Relaxed structures: Cd2HgS3

In Cd2HgS3, one Hg atom in 6 (site 2 of 2) was replaced by Zn or In. All runs used one cell of 36 atoms, in which the atoms and the lattice relaxed.

Zn substituting for Hg (site 2 of 2) in Cd2HgS3 (P3m1), 1 in 6, relaxed in PBEsol (VASP):
{"group": "P31m", "cell": {"a": 7.133, "c": 20.142}, "sites": [["Cd", "1a", 0, 0, 0.003], ["Cd", "1a", 0, 0, 0.3318], ["Cd", "2b", "1/3", "2/3", 0.3355], ["Cd", "2b", "1/3", "2/3", 0.9982], ["Cd", "3c", 0, 0.6642, 0.1669], ["Cd", "3c", 0, 0.6724, 0.5016], ["Hg", "2b", "1/3", "2/3", 0.6665], ["Hg", "3c", 0, 0.6714, 0.8302], ["S", "1a", 0, 0, 0.2068], ["S", "1a", 0, 0, 0.5493], ["S", "1a", 0, 0, 0.8775], ["S", "2b", "1/3", "2/3", 0.2097], ["S", "2b", "1/3", "2/3", 0.5398], ["S", "2b", "1/3", "2/3", 0.8725], ["S", "3c", 0, 0.6641, 0.0414], ["S", "3c", 0, 0.6693, 0.376], ["S", "3c", 0, 0.6883, 0.7038], ["Zn", "1a", 0, 0, 0.6657]]}

In substituting for Hg (site 2 of 2) in Cd2HgS3 (P3m1), 1 in 6, relaxed in PBEsol (VASP):
{"group": "P31m", "cell": {"a": 7.211, "c": 20.2}, "sites": [["Cd", "1a", 0, 0, 0.0038], ["Cd", "1a", 0, 0, 0.331], ["Cd", "2b", "1/3", "2/3", 0.0012], ["Cd", "2b", "1/3", "2/3", 0.333], ["Cd", "3c", 0, 0.6649, 0.4978], ["Cd", "3c", 0, 0.6654, 0.1672], ["Hg", "2b", "1/3", "2/3", 0.6644], ["Hg", "3c", 0, 0.6687, 0.838], ["In", "1a", 0, 0, 0.6666], ["S", "1a", 0, 0, 0.206], ["S", "1a", 0, 0, 0.5418], ["S", "1a", 0, 0, 0.8773], ["S", "2b", "1/3", "2/3", 0.2076], ["S", "2b", "1/3", "2/3", 0.5379], ["S", "2b", "1/3", "2/3", 0.8747], ["S", "3c", 0, 0.6654, 0.0414], ["S", "3c", 0, 0.6683, 0.373], ["S", "3c", 0, 0.6733, 0.7071]]}
